AuCuBi2 (P-3m1)

This crystal was derived from AuCuSn2 (P-3m1; itself made from SnCu by substitution) by replacing Sn by Bi.

How was it computed?
The geometry is from PBEsol (VASP, 500 eV cutoff) under symmetry constraints. Values from the machine-learned potential PET-OMAD-S, LAK (VASP) and RPBE (GPAW) follow a separate relaxation.

Computing times, on virtual CPUs of a shared server
Method | k-points | One run
PBEsol (VASP) | 11×11×8 | not given
RPBE (GPAW) | 11×11×8 | 2.1 min on 2 CPUs
LAK (VASP) | 11×11×8 | not given
PET-OMAD-S | n/a | under 1 s on 1 CPU
One run is the wall time to compute the 4-atom cell from scratch, at fixed geometry with those k-points, plus any analysis of its bands, orbitals and charges, which differs between methods.

The density of states is a broadened average over interpolated bands, and can be 20% or more from the value at the Fermi level itself. The Fermi velocity is from interpolated bands, which at times puts it 10 to 20% too low.

Where are the atoms?
Trigonal, P-3m1 (No. 164), with a = 4.476 Å, c = 5.272 Å
Cu 1a (0, 0, 0)
Bi 2d (1/3, 2/3, 0.231)
Au 1b (0, 0, 1/2)

What is known of its stability?
At 0 K, local-orbital PBEsol in the program SIESTA finds no imaginary vibration at the zone centre.

What does the calculation predict?
Property | Method and value
Formation energy (eV/atom) | PBEsol gives 0.003, PET-OMAD-S gives 0.009, LAK gives 0.138, RPBE gives 0.003
Volume per atom (Å³) | PBEsol gives 22.86, PET-OMAD-S gives 22.90, LAK gives 25.80, RPBE gives 24.90
Bulk modulus (GPa) | PET-OMAD-S gives 79
Density of states at E_F (states/eV per atom) | PBEsol gives 0.41, LAK gives 0.46, RPBE gives 0.45
Shear modulus (GPa) | PET-OMAD-S gives 23
Debye temperature from elasticity (K) | PET-OMAD-S gives 161
Highest phonon at Γ (cm⁻¹) | PET-OMAD-S gives 180
Mean Fermi velocity (10⁵ m/s) | PBEsol gives 8.7, LAK gives 7.1, RPBE gives 8.1

It has no band gap in PBEsol. With 15×15×10 k-points in place of 11×11×8, PBEsol gives a mean Fermi velocity of 9.5 × 10⁵ m/s.